Relaxed structures: Ti2NbMoC4

Films of Ti2NbMoC4 with (11-20) faces were cut to different thicknesses. Each has the bulk's composition, and bare surfaces. The in-plane lattice was held at the bulk's, and all atoms relaxed.

Ti2NbMoC4 (R-3m), relaxed in PBEsol:
{"group": "R-3m", "cell": {"a": 3.062, "c": 30.184}, "sites": [["C", "6c", 0, 0, 0.1251], ["C", "6c", 0, 0, 0.3768], ["Mo", "3b", 0, 0, 0.5], ["Nb", "3a", 0, 0, 0], ["Ti", "6c", 0, 0, 0.249]]}

The (11-20) surface of Ti2NbMoC4 (R-3m), 4.6 Å film, relaxed in r2SCAN:
24
Lattice="10.2895 -0.0002 0 -0.9245 5.2619 0 0 0 16.0621" pbc="T T F"
C 8.872 0.659 6.476
C 6.047 1.898 6.473
C 3.318 3.364 6.473
C 0.493 4.603 6.476
Ti 2.386 1.352 6.638
Nb -0.462 2.631 6.603
Ti 6.979 3.91 6.638
Mo 5.145 0 6.715
Nb 0 0 8.031
C 3.738 0.672 8.031
Ti 7.499 1.281 8.031
C 0.981 1.999 8.031
Mo 4.682 2.631 8.031
C 8.384 3.262 8.031
Ti 1.866 3.98 8.031
C 5.627 4.59 8.031
Mo 5.145 0 9.347
Ti 2.386 1.352 9.424
Ti 6.979 3.91 9.424
Nb -0.462 2.631 9.46
C 8.872 0.659 9.587
C 6.047 1.898 9.589
C 3.318 3.364 9.589
C 0.493 4.603 9.587

The (11-20) surface of Ti2NbMoC4 (R-3m), 4.6 Å film, relaxed in PBEsol:
24
Lattice="10.2155 -0.0001 0 -0.9178 5.2237 0 0 0 16.0621" pbc="T T F"
C 8.804 0.651 6.484
C 6.005 1.885 6.486
C 3.293 3.338 6.486
C 0.494 4.573 6.484
Ti 2.363 1.338 6.641
Nb -0.459 2.612 6.603
Ti 6.934 3.886 6.641
Mo 5.108 0 6.715
Nb 0 0 8.031
C 3.708 0.667 8.031
Ti 7.441 1.274 8.031
C 0.966 1.987 8.031
Mo 4.649 2.612 8.031
C 8.331 3.236 8.031
Ti 1.857 3.949 8.031
C 5.589 4.557 8.031
Mo 5.108 0 9.347
Ti 2.363 1.338 9.421
Ti 6.934 3.886 9.421
Nb -0.459 2.612 9.459
C 8.804 0.651 9.578
C 6.005 1.885 9.576
C 3.293 3.338 9.576
C 0.494 4.573 9.578

The (11-20) surface of Ti2NbMoC4 (R-3m), 6.1 Å film, relaxed in r2SCAN:
32
Lattice="10.2895 -0.0002 0 -0.9245 5.2619 0 0 0 17.5931" pbc="T T F"
C 8.85 0.661 6.483
C 6.021 1.866 6.504
C 3.344 3.396 6.504
C 0.515 4.601 6.483
Ti 2.363 1.298 6.638
Nb -0.462 2.631 6.607
Ti 7.002 3.964 6.638
Mo 5.145 0 6.801
Nb 0 0 7.918
C 0.965 1.991 7.948
Mo 4.682 2.631 7.87
C 8.4 3.271 7.948
C 3.72 0.672 8.01
Ti 7.491 1.303 7.955
Ti 1.874 3.959 7.955
C 5.645 4.59 8.01
C 8.862 0.64 9.645
Ti 2.336 1.328 9.638
C 6.107 1.959 9.583
C 3.258 3.303 9.583
Ti 7.029 3.934 9.638
C 0.503 4.622 9.645
Mo 5.145 0 9.723
Nb -0.462 2.631 9.675
Mo 4.682 2.631 10.792
Nb 0 0 10.986
Ti 7.464 1.333 10.955
Ti 1.901 3.929 10.955
C 3.806 0.765 11.089
C 0.977 1.97 11.11
C 8.388 3.292 11.11
C 5.559 4.497 11.089

The (11-20) surface of Ti2NbMoC4 (R-3m), 6.1 Å film, relaxed in PBEsol:
32
Lattice="10.2155 -0.0001 0 -0.9178 5.2237 0 0 0 17.5931" pbc="T T F"
C 8.784 0.658 6.488
C 5.978 1.853 6.509
C 3.32 3.371 6.509
C 0.514 4.566 6.488
Ti 2.351 1.294 6.65
Nb -0.459 2.612 6.619
Ti 6.946 3.93 6.65
Mo 5.108 0 6.804
Nb 0 0 7.938
Mo 4.649 2.612 7.912
C 3.692 0.666 8.029
Ti 7.438 1.292 7.975
C 0.961 1.977 7.969
C 8.337 3.246 7.969
Ti 1.86 3.932 7.975
C 5.605 4.558 8.029
C 8.796 0.634 9.624
Ti 2.319 1.32 9.618
C 6.064 1.946 9.564
C 3.233 3.278 9.564
Ti 6.979 3.904 9.618
C 0.502 4.589 9.624
Mo 5.108 0 9.681
Nb -0.459 2.612 9.656
Mo 4.649 2.612 10.789
Ti 7.405 1.318 10.944
Ti 1.893 3.906 10.944
Nb 0 0 10.974
C 3.779 0.759 11.084
C 0.973 1.954 11.106
C 8.325 3.27 11.106
C 5.519 4.465 11.084

The (11-20) surface of Ti2NbMoC4 (R-3m), 7.7 Å film, relaxed in r2SCAN:
40
Lattice="10.2895 -0.0002 0 -0.9245 5.2619 0 0 0 19.1242" pbc="T T F"
C 8.86 0.674 6.476
C 6.03 1.888 6.482
C 3.335 3.374 6.482
C 0.505 4.587 6.476
Ti 2.391 1.333 6.644
Nb -0.462 2.631 6.588
Ti 6.973 3.929 6.644
Mo 5.145 0 6.77
Nb 0 0 7.927
Mo 4.682 2.631 7.902
C 3.731 0.666 8.015
Ti 7.501 1.29 7.984
C 0.976 1.995 7.955
C 8.389 3.266 7.955
Ti 1.864 3.971 7.984
C 5.633 4.596 8.015
Mo 5.145 0 9.562
C 8.855 0.641 9.562
Ti 2.363 1.349 9.562
C 6.085 1.965 9.562
Nb -0.462 2.631 9.562
C 3.28 3.297 9.562
Ti 7.002 3.913 9.562
C 0.51 4.621 9.562
C 3.731 0.666 11.109
Ti 7.501 1.29 11.14
Ti 1.864 3.971 11.14
C 5.633 4.596 11.109
Nb 0 0 11.197
C 0.976 1.995 11.169
Mo 4.682 2.631 11.222
C 8.389 3.266 11.169
Mo 5.145 0 12.355
Ti 2.391 1.333 12.48
Nb -0.462 2.631 12.536
Ti 6.973 3.929 12.48
C 8.86 0.674 12.649
C 6.03 1.888 12.642
C 3.335 3.374 12.642
C 0.505 4.587 12.649

The (11-20) surface of Ti2NbMoC4 (R-3m), 7.7 Å film, relaxed in PBEsol:
40
Lattice="10.2155 -0.0001 0 -0.9178 5.2237 0 0 0 19.1242" pbc="T T F"
C 8.787 0.667 6.491
C 5.986 1.872 6.497
C 3.311 3.352 6.497
C 0.511 4.556 6.491
Nb -0.459 2.612 6.608
Ti 2.374 1.32 6.662
Ti 6.924 3.904 6.662
Mo 5.108 0 6.785
Nb 0 0 7.948
Mo 4.649 2.612 7.945
C 3.702 0.659 8.035
Ti 7.443 1.286 8.001
C 0.97 1.98 7.973
C 8.328 3.243 7.973
Ti 1.855 3.938 8.001
C 5.595 4.564 8.035
Mo 5.108 0 9.562
C 8.789 0.634 9.562
Ti 2.338 1.33 9.562
C 6.039 1.957 9.562
Nb -0.459 2.612 9.562
C 3.258 3.267 9.562
Ti 6.959 3.893 9.562
C 0.509 4.589 9.562
C 3.702 0.659 11.089
Ti 7.443 1.286 11.123
Ti 1.855 3.938 11.123
C 5.595 4.564 11.089
Nb 0 0 11.176
C 0.97 1.98 11.151
Mo 4.649 2.612 11.179
C 8.328 3.243 11.151
Mo 5.108 0 12.339
Ti 2.374 1.32 12.463
Nb -0.459 2.612 12.516
Ti 6.924 3.904 12.463
C 8.787 0.667 12.633
C 5.986 1.872 12.627
C 3.311 3.352 12.627
C 0.511 4.556 12.633
